Relaxed structures: YSc2GaN4

Biaxial strain was applied to YSc2GaN4 in the (001) plane. Positive strain is tensile. Indices refer to the conventional cell of the ordered crystal (P4/mmm). The atoms and the rest of the lattice relaxed, so that the only stress is the imposed one.

YSc2GaN4 (P4/mmm), -1.5% biaxial strain in the (001) plane, relaxed in PBE (VASP):
{"group": "P4/mmm", "cell": {"a": 3.243, "c": 9.054}, "sites": [["Ga", "1a", 0, 0, 0], ["N", "1c", 0.5, 0.5, 0], ["N", "1d", 0.5, 0.5, 0.5], ["N", "2g", 0, 0, 0.233], ["Sc", "2h", 0.5, 0.5, 0.2329], ["Y", "1b", 0, 0, 0.5]]}

YSc2GaN4 (P4/mmm), -0.75% biaxial strain in the (001) plane, relaxed in PBE (VASP):
{"group": "P4/mmm", "cell": {"a": 3.267, "c": 9.005}, "sites": [["Ga", "1a", 0, 0, 0], ["N", "1c", 0.5, 0.5, 0], ["N", "1d", 0.5, 0.5, 0.5], ["N", "2g", 0, 0, 0.2325], ["Sc", "2h", 0.5, 0.5, 0.2329], ["Y", "1b", 0, 0, 0.5]]}

YSc2GaN4 (P4/mmm), +0.75% biaxial strain in the (001) plane, relaxed in PBE (VASP):
{"group": "P4/mmm", "cell": {"a": 3.317, "c": 8.912}, "sites": [["Ga", "1a", 0, 0, 0], ["N", "1c", 0.5, 0.5, 0], ["N", "1d", 0.5, 0.5, 0.5], ["N", "2g", 0, 0, 0.2317], ["Sc", "2h", 0.5, 0.5, 0.2329], ["Y", "1b", 0, 0, 0.5]]}

YSc2GaN4 (P4/mmm), +1.5% biaxial strain in the (001) plane, relaxed in PBE (VASP):
{"group": "P4/mmm", "cell": {"a": 3.341, "c": 8.868}, "sites": [["Ga", "1a", 0, 0, 0], ["N", "1c", 0.5, 0.5, 0], ["N", "1d", 0.5, 0.5, 0.5], ["N", "2g", 0, 0, 0.2313], ["Sc", "2h", 0.5, 0.5, 0.2329], ["Y", "1b", 0, 0, 0.5]]}

YSc2GaN4 (P4/mmm), +1.5% biaxial strain in the (001) plane, other dimensions held, relaxed in PBE (VASP):
{"group": "P4/mmm", "cell": {"a": 3.341, "c": 8.957}, "sites": [["Ga", "1a", 0, 0, 0], ["N", "1c", 0.5, 0.5, 0], ["N", "1d", 0.5, 0.5, 0.5], ["N", "2g", 0, 0, 0.2311], ["Sc", "2h", 0.5, 0.5, 0.2321], ["Y", "1b", 0, 0, 0.5]]}
